Relaxed structures: Au3Ag

In Au3Ag, a fraction x of the Au atoms was replaced by Ni. Every composition used one cell of 8 atoms with 6 of these sites, and the atoms and the lattice relaxed.

Au3Ag (Pmm2), relaxed in PBEsol:
{"group": "Pmm2", "cell": {"a": 2.821, "b": 4.774, "c": 5.03}, "sites": [["Ag", "1a", 0, 0, 0.0039], ["Au", "1b", 0, 0.5, 0.3279], ["Au", "1c", 0.5, 0, 0.5042], ["Au", "1d", 0.5, 0.5, 0.8303]]}

Au3Ag (Pmm2), relaxed in r2SCAN:
{"group": "Pmm2", "cell": {"a": 2.86, "b": 4.829, "c": 5.071}, "sites": [["Ag", "1a", 0, 0, 0.0034], ["Au", "1b", 0, 0.5, 0.3282], ["Au", "1c", 0.5, 0, 0.5037], ["Au", "1d", 0.5, 0.5, 0.831]]}

Au3Ag (Pmm2), relaxed in HSE06:
{"group": "Pmm2", "cell": {"a": 2.846, "b": 4.827, "c": 5.128}, "sites": [["Ag", "1c", 0.5, 0, 0.0052], ["Au", "1a", 0, 0, 0.5056], ["Au", "1b", 0, 0.5, 0.8287], ["Au", "1d", 0.5, 0.5, 0.3268]]}

Au3Ag (Pmm2), relaxed in HISS:
{"group": "Pmm2", "cell": {"a": 2.85, "b": 4.82, "c": 5.118}, "sites": [["Ag", "1a", 0, 0, 0.005], ["Au", "1b", 0, 0.5, 0.3272], ["Au", "1c", 0.5, 0, 0.5053], ["Au", "1d", 0.5, 0.5, 0.8288]]}

NiAu2Ag (Cm), relaxed in r2SCAN:
{"group": "Cm", "cell": {"a": 9.314, "b": 5.547, "c": 6.627, "beta": 132.55}, "sites": [["Ag", "4b", 0.2556, 0.2492, 0.005], ["Au", "2a", 0.4215, 0, 0.8208], ["Au", "2a", 0.4966, 0.5, 0.5162], ["Au", "4b", 0.1603, 0.2482, 0.3283], ["Ni", "2a", 0.018, 0.5, 0.5157], ["Ni", "2a", 0.3984, 0.5, 0.8133]]}

NiAu2Ag (Cm), relaxed in HISS:
{"group": "Cm", "cell": {"a": 9.294, "b": 5.564, "c": 6.64, "beta": 132.61}, "sites": [["Ag", "4b", 0.2538, 0.2496, 0.0023], ["Au", "2a", 0.4205, 0, 0.8237], ["Au", "2a", 0.4973, 0.5, 0.512], ["Au", "4b", 0.1632, 0.2492, 0.3324], ["Ni", "2a", 0.01, 0.5, 0.5093], ["Ni", "2a", 0.4045, 0.5, 0.8181]]}

Ni3Au3Ag2 (Fmm2), spin-polarized, relaxed in r2SCAN (doubtful):
{"group": "Fmm2", "cell": {"a": 5.505, "b": 9.029, "c": 9.641}, "sites": [["Ag", "8b", 0.25, 0.25, 0.0006], ["Au", "4a", 0, 0, 0.5878], ["Au", "8d", 0.2491, 0, 0.8312], ["Ni", "4a", 0, 0, 0.0938], ["Ni", "8c", 0, 0.2412, 0.2442]]}

Ni5AuAg2 (Fmm2), spin-polarized, relaxed in r2SCAN (doubtful):
{"group": "Fmm2", "cell": {"a": 5.28, "b": 8.577, "c": 9.301}, "sites": [["Ag", "8c", 0, 0.2328, 0.7483], ["Au", "4a", 0, 0, 0.085], ["Ni", "4a", 0, 0, 0.5667], ["Ni", "8b", 0.25, 0.25, 0.4942], ["Ni", "8d", 0.2314, 0, 0.3484]]}

Ni5AuAg2 (Fmm2), spin-polarized, relaxed in HISS (doubtful):
{"group": "Fmm2", "cell": {"a": 5.483, "b": 8.912, "c": 9.47}, "sites": [["Ag", "8c", 0, 0.2428, 0.7504], ["Au", "4a", 0, 0, 0.0787], ["Ni", "4a", 0, 0, 0.5802], ["Ni", "8b", 0.25, 0.25, 0.497], ["Ni", "8d", 0.2406, 0, 0.34]]}
